Relaxed structures: Sc3Au2Cu

Films of Sc3Au2Cu with (101) faces were cut to different thicknesses. Each has the bulk's composition, and bare surfaces. Indices refer to the conventional cell of the ordered crystal (P4/mmm). On the cubic axes of the simpler crystal in which Cu and Au aren't told apart, (101) is of the type {310}. The in-plane lattice was held at the bulk's, and all atoms relaxed.

The (101) surface of Sc3Au2Cu (P4/mmm), 6.3 Å film, relaxed in r2SCAN:
12
Lattice="10.5482 0 0 0 3.3377 0 0 0 18.2975" pbc="T T F"
Au 0.694 1.669 6.397
Sc 5.764 0 6.806
Sc 9.355 0 7.631
Cu 4.312 1.669 8.098
Sc 2.164 0 8.172
Au 7.208 1.669 8.428
Au 0.163 1.669 9.869
Sc 5.207 0 10.126
Cu 3.058 1.669 10.2
Sc 8.563 0 10.666
Sc 1.606 0 11.492
Au 6.676 1.669 11.901

The (101) surface of Sc3Au2Cu (P4/mmm), 6.3 Å film, relaxed in PBEsol:
12
Lattice="10.4528 0 0 0 3.3125 0 0 0 18.2975" pbc="T T F"
Au 0.706 1.656 6.434
Sc 5.75 0 6.81
Sc 9.281 0 7.641
Cu 4.288 1.656 8.1
Sc 2.147 0 8.188
Au 7.139 1.656 8.471
Au 0.165 1.656 9.827
Sc 5.156 0 10.109
Cu 3.015 1.656 10.197
Sc 8.476 0 10.657
Sc 1.554 0 11.487
Au 6.597 1.656 11.863

The (101) surface of Sc3Au2Cu (P4/mmm), 9.4 Å film, relaxed in r2SCAN:
18
Lattice="10.5482 0 0 0 3.3377 0 0 0 21.4393" pbc="T T F"
Au 1.04 1.669 6.571
Sc 5.822 0 6.709
Sc 9.462 0 7.462
Cu 4.276 1.669 8.043
Au 7.346 1.669 8.323
Sc 2.24 0 8.481
Au 10.47 1.669 9.575
Sc 5.232 0 9.874
Sc 8.43 0 10.72
Cu 3.155 1.669 10.72
Sc 1.079 0 11.566
Au 6.389 1.669 11.865
Sc 4.071 0 12.959
Au 9.513 1.669 13.116
Cu 2.035 1.669 13.396
Sc 7.397 0 13.977
Sc 0.489 0 14.731
Au 5.271 1.669 14.869

The (101) surface of Sc3Au2Cu (P4/mmm), 9.4 Å film, relaxed in PBEsol:
18
Lattice="10.4528 0 0 0 3.3125 0 0 0 21.4393" pbc="T T F"
Au 1.106 1.656 6.611
Sc 5.821 0 6.744
Sc 9.419 0 7.441
Cu 4.253 1.656 8.054
Au 7.331 1.656 8.373
Sc 2.226 0 8.524
Au 10.37 1.656 9.555
Sc 5.201 0 9.877
Sc 8.353 0 10.72
Cu 3.127 1.656 10.72
Sc 1.053 0 11.562
Au 6.337 1.656 11.884
Sc 4.028 0 12.915
Au 9.375 1.656 13.066
Cu 2.001 1.656 13.385
Sc 7.288 0 13.999
Sc 0.433 0 14.696
Au 5.148 1.656 14.828

The (101) surface of Sc3Au2Cu (P4/mmm), 12.6 Å film, relaxed in r2SCAN:
24
Lattice="10.5482 0 0 0 3.3377 0 0 0 24.5811" pbc="T T F"
Au 1.236 1.669 6.512
Sc 5.921 0 6.678
Sc 9.639 0 7.434
Cu 4.245 1.669 7.959
Au 7.519 1.669 8.147
Sc 2.193 0 8.547
Au 10.525 1.669 9.729
Sc 5.253 0 9.784
Cu 3.186 1.669 10.549
Sc 8.35 0 10.592
Sc 1.157 0 11.759
Au 6.308 1.669 11.965
Au 9.492 1.669 12.617
Sc 4.095 0 12.822
Sc 7.45 0 13.989
Cu 2.065 1.669 14.032
Sc 10.547 0 14.797
Au 5.274 1.669 14.852
Sc 3.059 0 16.034
Au 8.28 1.669 16.434
Cu 1.007 1.669 16.622
Sc 6.161 0 17.147
Sc 9.879 0 17.903
Au 4.015 1.669 18.069

The (101) surface of Sc3Au2Cu (P4/mmm), 12.6 Å film, relaxed in PBEsol:
24
Lattice="10.4528 0 0 0 3.3125 0 0 0 24.5811" pbc="T T F"
Au 1.261 1.656 6.593
Sc 5.85 0 6.72
Sc 9.556 0 7.458
Cu 4.194 1.656 8.003
Au 7.441 1.656 8.19
Sc 2.167 0 8.605
Au 10.42 1.656 9.739
Sc 5.212 0 9.806
Sc 8.26 0 10.594
Cu 3.16 1.656 10.589
Sc 1.144 0 11.765
Au 6.261 1.656 11.978
Au 9.396 1.656 12.603
Sc 4.06 0 12.816
Sc 7.397 0 13.987
Cu 2.044 1.656 13.992
Sc 10.445 0 14.775
Au 5.236 1.656 14.842
Sc 3.037 0 15.976
Au 8.216 1.656 16.391
Cu 1.01 1.656 16.578
Sc 6.101 0 17.123
Sc 9.806 0 17.861
Au 3.943 1.656 17.988
